Zr2AgGa (Pmm2)

Zr2AgGa was modelled from Zr2AgIn (Pmm2) by replacing In by Ga.

The geometry is from PBEsol (our DFT code, 420 eV cutoff) under symmetry constraints. Values from r2SCAN (our DFT code) follow a separate relaxation.

Computing times, on virtual CPUs of a shared AMD EPYC server
Method | k-points | One run
PBEsol (our DFT code) | 11×7×7 | 29 s on 1 CPU
r2SCAN (our DFT code) | 11×7×7 | 49 s on 1 CPU
TM (VASP) | 11×7×7 | not given
HSE06 (our DFT code) | 9×6×6 | 84 s on 2 CPUs
One run is the wall time to compute the 4-atom cell from scratch, at fixed geometry with those k-points, plus any analysis of its bands, orbitals and charges, which differs between methods.

A machine-learned potential finds that this structure, once disturbed, distorts and gains at least 24 meV per atom. The plasma energy is the unscreened one, from the bands' slopes on the Fermi surface, which was sampled on a fine grid of its own, and not on the k-mesh. It is not the plasmon's energy, which is shifted by transitions between bands. Among metals that have been measured, Drude fits to optical data mostly come within 10% of such values for simple and noble metals. They are up to about 40% lower for transition metals and their compounds, and lower still for strongly correlated ones. The mean over directions is a root mean square. The product ρλ of resistivity and mean free path follows from the Fermi surface alone, which was sampled on a fine grid of its own, and not on the k-mesh. It assumes one mean free path λ for all electrons, and gives neither ρ nor λ by itself. The smaller it is, the less resistivity a thin film's or wire's surfaces add. As a guide to real films it is rough: among metals that have been measured, fits to resistivity against thickness match it for some, and are larger for most, at times tenfold. The mean over directions is a harmonic one.

The crystal is orthorhombic (Pmm2). Its primitive cell in fractional coordinates:
a, b, c = 3.065, 4.875, 5.023 Å; α, β, γ = 90°, 90°, 90°
Zr 0 0 0.9781
Zr 0 0.5 0.3842
Ag 0.5 0 0.5011
Ga 0.5 0.5 0.8863

Method | Formation energy (eV/atom) | Volume per atom (Å³) | Drude plasma energy (mean over directions), in eV | Resistivity times mean free path, ρλ (mean over directions), in 10⁻¹⁶ Ω m²
PBEsol | −0.323 | 18.77 | 3.36 | 16.3
r2SCAN | −0.303 | 19.35 | 3.26 | 18.7

It has no band gap in PBEsol, and the states at the Fermi level are mainly Zr d. It has none in HSE06 either.

At 0 K, PBEsol finds almost no stiffness against one strain. The machine-learned potential PET-MAD-S 1.6 relaxes the crystal into a higher symmetry, or very nearly so.